Pt6GaSn (Fm-3m)

Pt6GaSn was built from Pt3Sn (Pm-3m) by making a 1 + 1 superlattice of Sn and Pb (111) planes, then replacing Pb by Ga.

How was it computed?
VASP relaxed the cell in r2SCAN, with PBE PAW potentials (Ga_d, Sn_d, Pt), a 500 eV cutoff, Gaussian smearing of 0.1 eV. That geometry also served for the hybrid HSE06 (VASP). A copy was also relaxed with PBEsol (VASP) and the machine-learned potential MACE-MPA-0.

Computing times, on virtual CPUs of a shared AMD EPYC server
Method | k-points | One run
r2SCAN (VASP) | 7×7×7 | 3 min on 2 CPUs
PBEsol (VASP) | 7×7×7 | 1.7 min on 1 CPU
SCAN (VASP) | 7×7×7 | 13 min on 1 CPU
MS0 (VASP) | 7×7×7 | 2.3 min on 2 CPUs
HSE06 (VASP) | 6×6×6 | 18 min on 16 CPUs
MACE-MPA-0 | n/a | 1.3 s on 1 CPU
One run is the wall time to compute the 8-atom cell from scratch, at fixed geometry with those k-points, plus any analysis of its bands, orbitals and charges, which differs between methods. HSE06 (VASP) takes its exact exchange from every second k-point along each axis.

HSE06 tends to make a metal's bands too wide and its moments too large, so a GGA is often nearer to measurement. The density of states is a broadened average over interpolated bands, and can be 20% or more from the value at the Fermi level itself.

Where are the atoms?
{"space_group": "Fm-3m (No. 225)", "abc_angstrom": [7.944, 7.944, 7.944], "angles": [90, 90, 90], "sites": [["Ga", "4a", 0, 0, 0], ["Sn", "4b", 0, 0, 0.5], ["Pt", "24d", 0, 0.25, 0.25]]}

What does the calculation predict?
Property | r2SCAN | HSE06 | PBEsol | MACE-MPA-0
Formation energy (eV/atom) | −0.422 | n/a | −0.424 | −0.416
Volume per atom (Å³) | 15.67 | n/a | 15.40 | 16.03
Bulk modulus (GPa) | 233 | n/a | 241 | 206
Density of states at E_F (states/eV per atom) | 0.49 | 0.36 | 0.50 | n/a
Shear modulus (GPa) | 78 | n/a | 83 | 57
Debye temperature from elasticity (K) | 279 | n/a | 286 | 240
Highest phonon at Γ (cm⁻¹) | n/a | n/a | 199 | 182

It has no band gap in r2SCAN, and the states at the Fermi level are mainly Pt d. It has none in HSE06 either. The hybrid HSE12 in the program VASP has no result, as it failed a test of convergence.

What is known of its stability?
At 0 K, MACE-MPA-0 finds a vibration that is very soft or unstable.